Relaxed structures: Ti2BrI5

In Ti2BrI5, one I atom in 20 (site 2 of 3) was replaced by S or Se. All runs used one cell of 32 atoms, in which the atoms and the lattice relaxed.

S substituting for I (site 2 of 3) in Ti2BrI5 (Amm2), 1 in 20, spin-polarized, relaxed in r2SCAN+D3(BJ) (doubtful):
32
Lattice="-6.4065 0.0087 -7.0083 -6.4065 -0.0087 7.0083 0 12.38 -0.0154" pbc="T T T"
I -6.407 10.505 -5.852
I -6.407 1.929 -5.823
I -6.407 6.173 -5.712
Ti -8.146 6.175 -3.499
Ti -4.667 6.175 -3.499
I -6.407 4.273 -2.32
I -6.407 8.086 -2.336
I -6.407 12.324 -2.271
Br -9.614 6.193 -1.41
Br -3.199 6.193 -1.41
I -9.516 2.021 -1.103
I -3.297 2.021 -1.103
I -9.589 10.437 -1.148
I -3.224 10.437 -1.148
Ti -11.065 0.01 0.008
Ti -1.748 0.01 0.008
Ti -7.833 0.131 0.091
Ti -4.98 0.131 0.091
S -6.407 1.659 0.998
I -6.407 10.385 1.137
I -6.407 6.158 1.288
Br -9.513 0.036 2.07
Br -3.3 0.036 2.07
I -9.612 8.195 2.346
I -3.201 8.195 2.346
I -9.597 4.145 2.363
I -3.216 4.145 2.363
Ti -8.137 6.177 3.506
Ti -4.676 6.177 3.506
I -6.407 4.262 4.669
I -6.407 8.094 4.67
I -6.407 0.053 4.812

S substituting for I (site 2 of 3) in Ti2BrI5 (Amm2), 1 in 20, spin-polarized, relaxed in rVV10:
32
Lattice="-6.3621 0.0092 -6.9555 -6.3621 -0.0092 6.9555 0 12.3064 -0.0162" pbc="T T T"
I -6.362 1.998 -5.723
I -6.362 6.13 -5.711
I -6.362 10.346 -5.727
Ti -8.11 6.136 -3.466
Ti -4.615 6.136 -3.466
I -6.362 4.205 -2.272
I -6.362 8.077 -2.293
I -6.362 12.25 -2.294
Br -9.549 6.158 -1.336
Br -3.175 6.158 -1.336
I -9.593 10.363 -1.177
I -3.131 10.363 -1.177
I -9.504 2.028 -1.096
I -3.22 2.028 -1.096
Ti -11.232 12.299 -0.045
Ti -1.493 12.299 -0.045
Ti -7.791 0.134 0.104
Ti -4.933 0.134 0.104
S -6.362 1.683 1.028
I -6.362 6.105 1.238
I -6.362 10.27 1.153
Br -9.526 0.039 2.053
Br -3.198 0.039 2.053
I -9.525 4.071 2.343
I -3.2 4.071 2.343
I -9.544 8.181 2.299
I -3.18 8.181 2.299
Ti -8.095 6.14 3.486
Ti -4.63 6.14 3.486
I -6.362 0.145 4.614
I -6.362 4.203 4.669
I -6.362 8.089 4.657

Se substituting for I (site 2 of 3) in Ti2BrI5 (Amm2), 1 in 20, spin-polarized, relaxed in r2SCAN+D3(BJ) (doubtful):
32
Lattice="-6.3807 0.0044 -7.0139 -6.3807 -0.0044 7.0139 0 12.3779 -0.0078" pbc="T T T"
I -6.381 1.979 -5.804
I -6.381 10.424 -5.793
I -6.381 6.166 -5.702
Ti -8.124 6.171 -3.485
Ti -4.638 6.171 -3.485
I -6.381 4.264 -2.31
I -6.381 8.082 -2.324
I -6.381 12.323 -2.255
Br -9.576 6.188 -1.394
Br -3.185 6.188 -1.394
I -9.55 1.976 -1.098
I -3.211 1.976 -1.098
I -9.618 10.467 -1.143
I -3.143 10.467 -1.143
Ti -11.31 12.371 -0.029
Ti -1.452 12.371 -0.029
Ti -7.84 0.117 0.088
Ti -4.921 0.117 0.088
Se -6.381 1.768 1.068
I -6.381 10.38 1.138
I -6.381 6.154 1.305
Br -9.567 0.028 2.003
Br -3.195 0.028 2.003
I -9.558 4.141 2.379
I -3.204 4.141 2.379
I -9.573 8.195 2.357
I -3.189 8.195 2.357
Ti -8.113 6.178 3.522
Ti -4.648 6.178 3.522
I -6.381 0.102 4.698
I -6.381 4.267 4.691
I -6.381 8.095 4.682

Se substituting for I (site 2 of 3) in Ti2BrI5 (Amm2), 1 in 20, spin-polarized, relaxed in rVV10:
32
Lattice="-6.3767 0.0093 -6.9575 -6.3767 -0.0093 6.9575 0 12.306 -0.0163" pbc="T T T"
I -6.377 1.992 -5.734
I -6.377 6.132 -5.71
I -6.377 10.336 -5.735
Ti -8.134 6.138 -3.468
Ti -4.619 6.138 -3.468
I -6.377 4.206 -2.28
I -6.377 8.074 -2.295
I -6.377 12.255 -2.289
Br -9.57 6.152 -1.337
Br -3.183 6.152 -1.337
I -9.606 10.356 -1.175
I -3.148 10.356 -1.175
I -9.542 2.015 -1.115
I -3.211 2.015 -1.115
Ti -11.253 12.292 -0.042
Ti -1.5 12.292 -0.042
Ti -7.823 0.127 0.098
Ti -4.93 0.127 0.098
Se -6.377 1.82 1.101
I -6.377 6.108 1.242
I -6.377 10.282 1.153
Br -9.559 0.026 2.051
Br -3.194 0.026 2.051
I -9.551 4.072 2.336
I -3.202 4.072 2.336
I -9.566 8.183 2.301
I -3.188 8.183 2.301
Ti -8.122 6.138 3.487
Ti -4.631 6.138 3.487
I -6.377 0.106 4.622
I -6.377 4.2 4.663
I -6.377 8.081 4.656
